Computed properties of K4Au4SeS7 (Imm2)

K4Au4SeS7 was built from KAuSe2 (P4/mbm) by replacing 87.5% of the Se by S in an ordered pattern.

How was it computed?
HSE06: hybrid DFT (VASP), gave the structure
r2SCAN: meta-GGA DFT (VASP), relaxed for itself
MACE-MPA-0: machine-learned potential, relaxed for itself

Computing times, on virtual CPUs of a shared Intel Xeon server
Method | k-points | One run
HSE06 (VASP) | 2×2×2 | 6.3 min on 6 CPUs
r2SCAN (VASP) | 4×4×4 | 6.5 min on 2 CPUs
SCAN (VASP) | 4×4×4 | 10 min on 2 CPUs
v2-sregTM (VASP) | 4×4×4 | 4.3 min on 2 CPUs
DD-PBE0 (VASP) | 2×2×2 | 6.6 min on 4 CPUs
MACE-MPA-0 | n/a | under 1 s on 1 CPU
One run is the wall time to compute the 16-atom cell from scratch, at fixed geometry with those k-points, plus any analysis of its bands, orbitals and charges, which differs between methods. One run of DD-PBE0 (VASP) leaves out the run for its permittivity. Semilocal runs correct the energies, forces and stresses of HSE06 (VASP) for a coarse k-mesh, and a single run's time leaves them out.

The formation energy's elemental references include the S8 molecule. The HSE06 k-mesh is coarse, which can put its gap about 0.05 eV off.

Where are the atoms?
The crystal is orthorhombic (Imm2). Its primitive cell in extended XYZ format, in Å:
16
Lattice="0 0 7.0587 7.6594 0.0169 3.5294 0.0169 7.6594 3.5294" pbc="T T T"
K 0.049 0.035 7.074
K 0.049 0.035 3.514
K 3.803 3.789 7.074
K 3.803 3.789 3.514
S 1.111 4.938 8.823
S 1.103 4.944 5.294
S 6.553 2.752 8.823
S 6.56 2.744 5.294
S 2.732 1.106 1.765
S 2.688 1.151 5.294
S 4.945 6.569 8.823
Se 5.029 6.485 5.294
Au 7.658 3.856 10.588
Au 7.658 3.856 7.059
Au 3.818 0.02 7.035
Au 3.818 0.02 3.554

What is known of its stability?
At 0 K, MACE-MPA-0 finds a vibration that is very soft or unstable.

What does the calculation predict?
Property | HSE06 | r2SCAN | MACE-MPA-0
Band gap (eV) | 2.08 | 1.23 | n/a
Formation energy (eV/atom) | −0.600 | −0.710 | −0.578
Volume per atom (Å³) | 25.88 | 25.21 | 27.32
Harmonic-mean electron mass (m_e) | n/a | 0.676 | n/a
Harmonic-mean hole mass (m_e) | n/a | 2.08 | n/a

In HSE06 the gap is indirect.